Dy2FeRh2Sn5 (Cmc21)

The starting structure is that of Y2Rh3Sn5 (Cmc21), with Y replaced by Dy, and the Rh on one of its sites replaced by Fe.

VASP relaxed the atoms and the lattice in PBE, with PBE PAW potentials (Fe_pv, Rh_pv, Sn_d, Dy_3), a 520 eV cutoff, Gaussian smearing of 0.1 eV and 6×4×6 k-points along the computed cell's own vectors. The spins are collinear and spin–orbit coupling is left out, so no moment has an orbital part. An atom's moment is the part within a sphere round it, so the atoms' moments needn't add up to the cell's. In a test, such moments on V to Ni lay typically 0.2 to 0.4 μB from measured ordered moments. In a test, a search of spin orders like the one below ended with antiparallel spins for three in four known antiferromagnets, and with parallel ones for seven in eight ferromagnets.

Computing times, on virtual CPUs of a shared server
Method | k-points | Work | Runs | Total CPU time
PBE (VASP) | 6×4×6 | 1 cell of 20 atoms, relaxed | 4 | 21 h
A total includes any relaxation, mostly from another method's geometry, and further runs for band edges, spin states, other properties or references, whose cells and meshes can differ.

The 4f electrons of Dy are frozen in the core, as in Dy³⁺, so no computed moment includes theirs. By Hund's rules the free ion has 10 μB, from spin and orbit together, and a crystal's field can lower that. The PBE formation energy is against the pure elements, each relaxed by the same method, and has no fitted corrections. In a test on known compounds, such values lay typically 0.05 eV per atom from measured enthalpies, and over 0.18 in one case of ten. It doesn't show whether the crystal is stable against other compounds.

Net spin moment of the 20-atom cell, without the 4f electrons of Dy: PBE gives 3.75 μB
Formation energy: PBE gives −0.528 eV/atom
Volume: PBE gives 21.22 Å³ per atom

In PBE the state given has parallel spins, and no gap or one of under 0.1 eV. Its spins started with sizes of 3 μB on Fe. The crystal was first relaxed from a start with parallel spins, and one other pattern of signs was then tried at that geometry. The first state is the one given. The other had antiparallel spins that cancel, and lay 18 meV per atom of Fe above it. An order that wasn't tried may lie lower. The relaxation kept the symmetry of the atoms and their starting spins. Any distortions of under 0.02 Å were then averaged out.

The crystal is orthorhombic, Cmc21 (No. 36), with a = 4.391 Å, b = 26.484 Å, c = 7.300 Å. These and the sites are of the conventional cell, and the computed one has 20 atoms.

Element | Site | Position | Spin moment in PBE, without the 4f electrons of Dy (μB)
Fe | 4a | 0, 0.3924, 0.0164 | 2.01
Rh | 4a | 0, 0.2227, 0.2419 | −0.02
Rh | 4a | 0, 0.0494, 0.9796 | −0.02
Sn | 4a | 0, 0.7050, 0.4570 | −0.01
Sn | 4a | 0, 0.4038, 0.3807 | −0.02
Sn | 4a | 0, 0.0484, 0.5951 | −0.02
Sn | 4a | 0, 0.7092, 0.0278 | 0.00
Sn | 4a | 0, 0.1193, 0.2606 | −0.02
Dy | 4a | 0, 0.5248, 0.2623 | −0.03
Dy | 4a | 0, 0.1727, 0.7466 | −0.01